Relaxed structures: CuSbF2Cl2

In CuSbF2Cl2, every Cl atom was replaced by Br or I. Each began in the structure of CuSbF2Cl2, and the atoms and the lattice relaxed within its symmetry.

CuSbF2Br2 (Pmn21), held on the lattice of CuSbF2Cl2, relaxed in PBE+D3(BJ) (VASP) (doubtful):
{"group": "Pmn2_1", "cell": {"a": 3.65, "b": 6.624, "c": 9.076}, "sites": [["Br", "2a", 0, 0.2378, 0.1794], ["Br", "2a", 0, 0.7454, 0.3174], ["Cu", "2a", 0, 0.061, 0.9485], ["F", "2a", 0, 0.1227, 0.5237], ["F", "2a", 0, 0.6125, 0.9502], ["Sb", "2a", 0, 0.4265, 0.5809]]}
